KMgCuS2 (P2/c)

The starting structure is a calculated one from the Alexandria database (agm004992617).

VASP relaxed the cell in PBEsol, with PBE PAW potentials (Mg, S, K_sv, Cu), a 520 eV cutoff, Gaussian smearing of 0.02 eV. That geometry also served for the hybrid HSE06 (VASP), r2SCAN (GPAW) and the hybrid DD-PBE0 (VASP).

Computing times, on virtual CPUs of a shared Intel Xeon server
Method | k-points | One run
PBEsol (VASP) | 4×5×4 | not given
r2SCAN (GPAW) | 4×5×4 | 6.6 min on 8 CPUs
HSE06 (VASP) | 2×3×3 | not given
DD-PBE0 (VASP) | 2×3×3 | not given
One run is the wall time to compute the 10-atom cell from scratch, at fixed geometry with those k-points, plus any analysis of its bands, orbitals and charges, which differs between methods. One run of DD-PBE0 (VASP) leaves out the run for its permittivity.

The DD-PBE0 k-mesh misses a band edge, which was reached by a step of 0.10 eV along the PBEsol bands. The formation energy's elemental references include the S8 molecule. DD-PBE0 is a dielectric-dependent global hybrid on PBE, whose share of exact exchange is 1/ε∞. By the cell's electronic permittivity in PBEsol, 1/ε∞ is 22.4%.

Band gap (eV): PBEsol gives 2.35, HSE06 gives 3.63, r2SCAN gives 2.74, DD-PBE0 gives 4.13
Formation energy (eV/atom): PBEsol gives −1.010
Volume per atom (Å³): PBEsol gives 22.97
Harmonic-mean electron mass (m_e): PBEsol gives 0.720, r2SCAN gives 0.760
Harmonic-mean hole mass (m_e): PBEsol gives 1.38

In PBEsol the gap is indirect; the valence edge is mainly Cu d and S p. The machine-learned potential SevenNet-0+D3(BJ) has no result, as it relaxes the parent to another structure.

{"space_group": "P2/c (No. 13)", "abc_angstrom": [7.082, 5.281, 6.413], "angles": [90, 106.76, 90], "sites": [["Mg", "2f", 0.5, 0.0044, 0.75], ["S", "4g", 0.2772, 0.2167, 0.9308], ["K", "2e", 0, 0.2764, 0.25], ["Cu", "2b", 0.5, 0.5, 0]]}

K has 6 S at 3.23 to 3.32 Å; Mg has 4 S at 2.48 to 2.49 Å.